Relaxed structures: W3MoS2Se6

In W3MoS2Se6, one S atom in 6 (next to 3 Mo) was replaced by As or I. All runs used one cell of 36 atoms, in which the atoms and the lattice relaxed.

As substituting for S (next to 3 Mo) in W3MoS2Se6 (P3m1), 1 in 6, relaxed in PBE+D3(BJ) (VASP):
{"group": "P31m", "cell": {"a": 5.639, "c": 25.135}, "sites": [["As", "1a", 0, 0, 0.1983], ["Mo", "3c", 0, 0.6614, 0.1324], ["S", "2b", "1/3", "2/3", 0.192], ["S", "3c", 0, 0.6683, 0.3062], ["Se", "1a", 0, 0, 0.0666], ["Se", "1a", 0, 0, 0.5551], ["Se", "1a", 0, 0, 0.6901], ["Se", "2b", "1/3", "2/3", 0.0639], ["Se", "2b", "1/3", "2/3", 0.5552], ["Se", "2b", "1/3", "2/3", 0.6901], ["Se", "3c", 0, 0.666, 0.4348], ["Se", "3c", 0, 0.6666, 0.8102], ["Se", "3c", 0, 0.6669, 0.9452], ["W", "1a", 0, 0, 0.3672], ["W", "1a", 0, 0, 0.8776], ["W", "2b", "1/3", "2/3", 0.3667], ["W", "2b", "1/3", "2/3", 0.8776], ["W", "3c", 0, 0.6667, 0.6226]]}

I substituting for S (next to 3 Mo) in W3MoS2Se6 (P3m1), 1 in 6, spin-polarized, relaxed in PBE+D3(BJ) (VASP):
{"group": "P31m", "cell": {"a": 5.639, "c": 25.516}, "sites": [["I", "1a", 0, 0, 0.2027], ["Mo", "3c", 0, 0.6542, 0.126], ["S", "2b", "1/3", "2/3", 0.1861], ["S", "3c", 0, 0.6647, 0.3127], ["Se", "1a", 0, 0, 0.0621], ["Se", "1a", 0, 0, 0.5576], ["Se", "1a", 0, 0, 0.6907], ["Se", "2b", "1/3", "2/3", 0.0579], ["Se", "2b", "1/3", "2/3", 0.5577], ["Se", "2b", "1/3", "2/3", 0.6907], ["Se", "3c", 0, 0.6666, 0.8087], ["Se", "3c", 0, 0.6671, 0.4396], ["Se", "3c", 0, 0.6672, 0.9418], ["W", "1a", 0, 0, 0.3723], ["W", "1a", 0, 0, 0.8752], ["W", "2b", "1/3", "2/3", 0.3727], ["W", "2b", "1/3", "2/3", 0.8753], ["W", "3c", 0, 0.667, 0.6241]]}
